Relaxed structures: HfTi3O8

One point defect at a time was put into HfTi3O8: Ti vacancy (site 2 of 3); Li interstitial. The perfect cell has 24 atoms. Its lattice was held, and the atoms relaxed.

A neutral Ti vacancy (site 2 of 3) in HfTi3O8 (P2), 24-atom cell, spin-polarized, relaxed in PBE (VASP):
23
Lattice="-4.6084 0 -5.0082 4.7345 0 -5.0082 4.6714 -5.6297 0" pbc="T T T"
O 1.454 -2.147 -9.248
O 3.51 -3.522 -8.374
Ti 4.766 -4.656 -7.512
Hf 2.489 -1.89 -7.373
O 1.197 -3.424 -6.9
O 6.022 -3.522 -6.651
O 1.115 -0.626 -6.63
O 3.657 -5.05 -5.98
O -1.265 -2.147 -5.776
O 3.658 -2.104 -5.783
Ti 7.07 -3.82 -5.008
Ti 0.006 -0.935 -5.038
Ti 4.792 -0.935 -4.979
O 5.768 -4.944 -4.22
O 1.14 -2.104 -4.233
O 1.14 -5.05 -4.037
O -1.022 -0.592 -3.396
O 3.683 -0.626 -3.386
O 3.6 -3.424 -3.116
Hf 2.308 -1.89 -2.643
Ti 4.703 -4.754 -2.504
O 1.085 -0.592 -1.612
O 3.638 -4.944 -0.788

A neutral Li interstitial in HfTi3O8 (P2), 24-atom cell, spin-polarized, relaxed in PBE (VASP):
25
Lattice="-4.6084 0 -5.0082 4.7345 0 -5.0082 4.6714 -5.6297 0" pbc="T T T"
O 1.418 -2.095 -9.204
O 3.568 -3.512 -8.303
O -0.86 -0.611 -8.323
Hf 2.467 -1.888 -7.456
Ti 4.819 -4.662 -7.448
O 1.381 -3.513 -6.617
O 6.069 -3.512 -6.593
O 1.155 -0.611 -6.573
O 3.667 -4.962 -5.79
O 3.537 -2.177 -5.717
O -1.123 -2.095 -5.692
Ti 4.642 -0.918 -4.952
Ti 2.452 -3.763 -4.944
Ti 7.123 -3.802 -4.944
Ti 0.261 -0.918 -4.936
Li -2.22 -0.661 -4.944
O 1.366 -2.177 -4.17
O 1.237 -4.962 -4.097
O 5.877 -4.968 -4.078
O -0.929 -0.645 -3.364
O 3.523 -3.513 -3.271
Ti 4.756 -4.699 -2.44
Hf 2.437 -1.888 -2.432
O 1.098 -0.645 -1.515
O 3.635 -4.968 -0.801
